Relaxed structures: Ag2CuBr3

In Ag2CuBr3, every Ag atom was replaced by Li or Na. Each began in the structure of Ag2CuBr3, and the atoms and the lattice relaxed within its symmetry.

Na2CuBr3 (P-3m1), held on the lattice of Ag2CuBr3, relaxed in PBEsol (GPAW):
{"group": "P-3m1", "cell": {"a": 3.874, "c": 9.855}, "sites": [["Br", "1a", 0, 0, 0], ["Br", "2d", "1/3", "2/3", 0.3587], ["Cu", "1b", 0, 0, 0.5], ["Na", "2d", "1/3", "2/3", 0.8222]]}
